Relaxed structures: Ge

The amount of Te in Ge was varied, by putting it in place of one Ge atom (site 2 of 2) in cells of 48, 24 and 12 atoms. In each cell the atoms and the lattice relaxed.

Te substituting for Ge (site 2 of 2) in Ge (P43212), 2.08% Te, relaxed in r2SCAN (our DFT code):
48
Lattice="-5.9499 -5.9479 -7.1199 5.97 -5.9534 -7.1324 5.9556 -6.0446 7.1972" pbc="T T T"
Ge 1.292 -10.321 -12.063
Ge 1.915 -12.417 -10.791
Ge -0.772 -9.947 -10.699
Ge -3.449 -8.41 -8.904
Ge 2.496 -8.447 -8.883
Ge -0.973 -8.159 -8.95
Ge 2.226 -10.932 -8.797
Ge 0.504 -11.452 -7.087
Ge 0.782 -7.924 -7.148
Ge 3.95 -11.185 -7.003
Ge 1.01 -9.72 -5.379
Ge 6.985 -9.692 -5.364
Ge 3.53 -15.457 -5.274
Ge -2.453 -9.469 -5.314
Ge 3.482 -9.459 -5.283
Ge -2.2 -6.994 -5.316
Ge 3.738 -6.978 -5.266
Ge 3.783 -12.98 -5.228
Ge -0.734 -3.927 -3.664
Ge -0.726 -9.989 -3.59
Ge 5.218 -9.985 -3.563
Ge -0.518 -6.403 -3.604
Ge 5.486 -12.478 -3.488
Ge 1.949 -6.71 -3.528
Ge 5.361 -6.509 -3.451
Ge 7.955 -12.756 -3.412
Ge 1.992 -12.737 -3.448
Ge -1.149 -8.128 -1.958
Ge 2.464 -8.548 -1.895
Ge 8.307 -8.493 -1.915
Ge 2.282 -4.946 -1.756
Ge -0.996 -2.21 -1.844
Ge 4.944 -8.257 -1.743
Ge 2.221 -11.017 -1.62
Ge 8.234 -10.99 -1.642
Ge 0.453 -5.276 -0.101
Ge 0.769 -1.985 -0.058
Ge 6.761 -7.985 -0.018
Ge 0.531 -11.5 0.144
Ge 6.499 -11.485 0.07
Ge 4.025 -11.235 0.117
Ge 9.982 -11.242 0.148
Te 0.684 -7.961 0.052
Ge 3.974 -5.252 0.098
Ge 7.003 -9.743 1.779
Ge 3.508 -9.474 1.807
Ge 3.713 -7.005 1.897
Ge 5.462 -6.524 3.621

Te substituting for Ge (site 2 of 2) in Ge (P43212), 2.08% Te, relaxed in PBEsol (our DFT code):
48
Lattice="-5.9094 -5.9058 -7.0395 5.9362 -5.9057 -7.0623 5.9094 -5.9902 7.111" pbc="T T T"
Ge 1.271 -10.215 -11.924
Ge 1.917 -12.42 -10.711
Ge -0.783 -9.872 -10.517
Ge 2.195 -10.845 -8.775
Ge 2.46 -8.361 -8.795
Ge -3.446 -8.318 -8.805
Ge -0.97 -8.083 -8.774
Ge 0.521 -11.325 -7.006
Ge 3.941 -11.09 -7.003
Ge 0.803 -7.852 -6.998
Ge 3.774 -12.892 -5.258
Ge -2.171 -6.952 -5.344
Ge 3.754 -6.929 -5.294
Ge 3.528 -15.367 -5.233
Ge 1.018 -9.653 -5.238
Ge 6.942 -9.648 -5.243
Ge 3.492 -9.408 -5.229
Ge 1.939 -6.664 -3.581
Ge -0.534 -6.366 -3.578
Ge 1.959 -12.667 -3.507
Ge 7.88 -12.675 -3.471
Ge -0.738 -9.913 -3.464
Ge -0.746 -3.901 -3.542
Ge 5.41 -12.396 -3.449
Ge 5.172 -9.909 -3.448
Ge 5.315 -6.47 -3.411
Ge 2.417 -8.454 -1.884
Ge 8.224 -8.382 -1.875
Ge -1.145 -8.029 -1.859
Ge 2.269 -4.894 -1.83
Ge 2.203 -10.936 -1.707
Ge 8.149 -10.886 -1.732
Ge -0.997 -2.172 -1.737
Ge 4.895 -8.169 -1.638
Ge 0.484 -5.225 -0.114
Ge 6.471 -11.36 0.05
Ge 4 -11.12 0.029
Ge 9.913 -11.14 0.04
Ge 3.956 -5.183 0.015
Ge 0.792 -1.955 0.026
Ge 0.539 -11.363 0.097
Te 0.686 -7.93 0.139
Ge 6.73 -7.895 0.067
Ge 6.959 -9.685 1.833
Ge 3.509 -9.414 1.78
Ge 3.701 -6.943 1.799
Ge 3.486 -3.521 1.793
Ge 5.39 -6.486 3.587

Te substituting for Ge (site 2 of 2) in Ge (P43212), 2.08% Te, relaxed in HSE06 (our DFT code):
48
Lattice="-5.9371 -5.9309 -7.0936 5.9564 -5.9372 -7.1048 5.9436 -6.0373 7.1782" pbc="T T T"
Ge 1.283 -10.272 -12.012
Ge 1.911 -12.387 -10.776
Ge -0.777 -9.915 -10.639
Ge -3.442 -8.384 -8.869
Ge -0.969 -8.129 -8.892
Ge 2.213 -10.909 -8.781
Ge 2.488 -8.425 -8.846
Ge 0.506 -11.425 -7.055
Ge 0.79 -7.902 -7.095
Ge 3.939 -11.158 -6.99
Ge 1.009 -9.703 -5.334
Ge 6.969 -9.679 -5.318
Ge -2.444 -9.454 -5.281
Ge 3.48 -9.44 -5.257
Ge -2.19 -6.98 -5.315
Ge 3.737 -6.963 -5.265
Ge 3.523 -15.429 -5.245
Ge 3.785 -12.955 -5.223
Ge -0.519 -6.388 -3.591
Ge -0.744 -3.915 -3.63
Ge 5.472 -12.454 -3.466
Ge -0.725 -9.966 -3.545
Ge 5.202 -9.962 -3.522
Ge 1.945 -6.702 -3.533
Ge 1.992 -12.72 -3.448
Ge 7.94 -12.743 -3.411
Ge 5.348 -6.495 -3.436
Ge 2.456 -8.53 -1.891
Ge 8.271 -8.475 -1.916
Ge -1.152 -8.096 -1.927
Ge 2.276 -4.937 -1.767
Ge -0.991 -2.199 -1.811
Ge 4.931 -8.229 -1.708
Ge 2.208 -10.999 -1.625
Ge 8.208 -10.972 -1.649
Ge 0.455 -5.26 -0.102
Ge 6.755 -7.972 0.009
Ge 0.779 -1.979 -0.03
Ge 6.487 -11.459 0.079
Ge 4.014 -11.21 0.106
Ge 9.955 -11.22 0.136
Te 0.687 -7.944 0.057
Ge 3.968 -5.235 0.084
Ge 0.531 -11.466 0.153
Ge 6.984 -9.731 1.802
Ge 3.504 -9.453 1.802
Ge 3.717 -6.987 1.879
Ge 5.451 -6.518 3.62

Te substituting for Ge (site 2 of 2) in Ge (P43212), 4.17% Te, relaxed in r2SCAN (our DFT code):
24
Lattice="-5.9747 6.0883 -0.0887 -5.9759 -6.0901 0.1104 5.9625 -0.1143 7.1353" pbc="T T T"
Ge -7.965 0.731 0.077
Ge -1.964 0.745 0.11
Ge -5.458 -5.583 0.167
Ge -4.932 2.282 1.697
Ge -2.449 -3.555 1.842
Ge -2.458 2.515 1.779
Ge -8.134 -1.1 1.855
Ge -2.287 -1.059 1.881
Ge -4.72 -4.428 2.249
Ge 1.904 -0.42 3.356
Ge -6.692 1.927 3.461
Ge -0.581 -0.526 3.616
Ge -0.784 1.98 3.559
Ge -4.031 -0.879 3.706
Ge -6.493 -0.59 3.652
Ge -3.582 3.376 4.9
Ge -1.103 -2.326 5.207
Ge -1.103 3.768 5.298
Ge -3.551 -2.632 5.439
Ge 2.326 0.97 5.387
Ge -3.756 0.897 5.463
Ge 0.465 0.602 6.977
Te 0.748 -2.073 7.127
Ge 0.715 3.986 7.066

Te substituting for Ge (site 2 of 2) in Ge (P43212), 4.17% Te, relaxed in PBEsol (our DFT code):
24
Lattice="-5.9552 6.0652 -0.0763 -5.9595 -6.0701 0.0858 5.9516 -0.0936 6.9628" pbc="T T T"
Ge -1.947 0.757 0.029
Ge -5.428 -5.523 0.108
Te -5.149 -1.937 0.102
Ge -5.225 4.111 0.062
Ge -8.074 -1.12 1.694
Ge -2.243 -1.075 1.738
Ge -4.909 2.236 1.747
Ge -2.406 -3.566 1.784
Ge -2.435 2.481 1.756
Ge -4.723 -4.338 2.183
Ge 1.9 -0.484 3.194
Ge -4.031 -0.904 3.511
Ge -0.582 -0.528 3.526
Ge -6.693 1.895 3.485
Ge -6.503 -0.619 3.569
Ge -0.786 1.977 3.577
Ge -3.593 3.428 4.768
Ge -1.107 -2.292 5.179
Ge -3.761 0.923 5.197
Ge 2.332 0.996 5.159
Ge -3.572 -2.585 5.315
Ge -1.129 3.791 5.3
Ge 0.494 0.639 6.785
Ge -1.982 0.651 6.93

Te substituting for Ge (site 2 of 2) in Ge (P43212), 4.17% Te, relaxed in HSE06 (our DFT code):
24
Lattice="-5.9542 6.0826 -0.1026 -5.9539 -6.083 0.1146 5.9471 -0.1258 7.1218" pbc="T T T"
Ge -5.231 4.097 -0.054
Ge -7.938 0.723 0.066
Ge -1.958 0.743 0.101
Ge -5.43 -5.569 0.169
Ge -4.918 2.266 1.7
Ge -2.429 -3.549 1.838
Ge -8.092 -1.11 1.84
Ge -2.448 2.501 1.783
Ge -2.26 -1.059 1.873
Ge -4.706 -4.392 2.241
Ge 1.903 -0.378 3.301
Ge -6.671 1.912 3.46
Ge -0.566 -0.53 3.614
Ge -0.78 1.978 3.568
Ge -4.011 -0.9 3.686
Ge -6.47 -0.606 3.655
Ge -3.587 3.349 4.836
Ge -1.094 -2.326 5.206
Ge -1.115 3.761 5.308
Ge -3.541 -2.64 5.432
Ge -3.728 0.876 5.435
Ge 2.329 0.955 5.361
Ge 0.475 0.589 6.951
Te 0.741 -2.08 7.109

Te substituting for Ge (site 2 of 2) in Ge (P43212), 8.33% Te, relaxed in r2SCAN (our DFT code):
12
Lattice="5.9846 -0.0327 -0.0262 -0.0326 6.2075 -0.2283 -0.0307 -0.2681 7.2655" pbc="T T T"
Ge 4.02 0.68 0.106
Ge 3.555 2.514 1.733
Ge 3.714 5.016 1.677
Ge 1.315 1.578 2.174
Ge 1.836 5.726 3.227
Ge 5.228 1.917 3.489
Ge 5.345 5.573 3.465
Ge 2.273 3.302 4.922
Ge 4.749 3.781 5.089
Ge 2.308 0.841 5.558
Te 0.667 3.943 7.033
Ge 0.501 0.434 7.226

Te substituting for Ge (site 2 of 2) in Ge (P43212), 8.33% Te, relaxed in PBEsol (our DFT code):
12
Lattice="5.9242 -0.0285 -0.0134 -0.0285 6.1744 -0.2109 -0.0156 -0.2516 7.1207" pbc="T T T"
Te 0.723 4.166 -0.117
Ge 3.996 0.681 0.052
Ge 3.719 4.985 1.59
Ge 3.569 2.496 1.72
Ge 1.307 1.601 2.141
Ge 1.824 5.616 3.139
Ge 5.192 1.936 3.537
Ge 5.271 5.569 3.456
Ge 2.17 3.323 4.767
Ge 4.653 3.81 5.123
Ge 2.321 0.852 5.359
Ge 0.541 0.454 7.05

Te substituting for Ge (site 2 of 2) in Ge (P43212), 8.33% Te, relaxed in LDA (VASP):
12
Lattice="5.9067 -0.0297 -0.0113 -0.0298 6.1513 -0.2065 -0.013 -0.2466 7.087" pbc="T T T"
Te 0.72 4.148 -0.102
Ge 3.988 0.679 0.048
Ge 3.705 4.966 1.581
Ge 3.562 2.487 1.711
Ge 1.304 1.601 2.132
Ge 1.815 5.591 3.126
Ge 5.25 5.548 3.445
Ge 5.177 1.93 3.526
Ge 2.166 3.317 4.751
Ge 4.64 3.796 5.109
Ge 2.318 0.851 5.33
Ge 0.543 0.459 7.015

Te substituting for Ge (site 2 of 2) in Ge (P43212), 8.33% Te, relaxed in HSE06 (our DFT code):
12
Lattice="5.9772 -0.0281 -0.0281 -0.0279 6.1896 -0.2413 -0.0335 -0.2835 7.2416" pbc="T T T"
Ge 4.01 0.66 0.096
Ge 3.552 2.499 1.726
Ge 3.731 4.993 1.656
Ge 1.302 1.593 2.16
Ge 1.846 5.723 3.171
Ge 5.355 5.55 3.448
Ge 5.219 1.909 3.497
Ge 2.253 3.276 4.875
Ge 4.734 3.781 5.091
Ge 2.304 0.82 5.53
Te 0.677 3.909 7.006
Ge 0.495 0.411 7.197
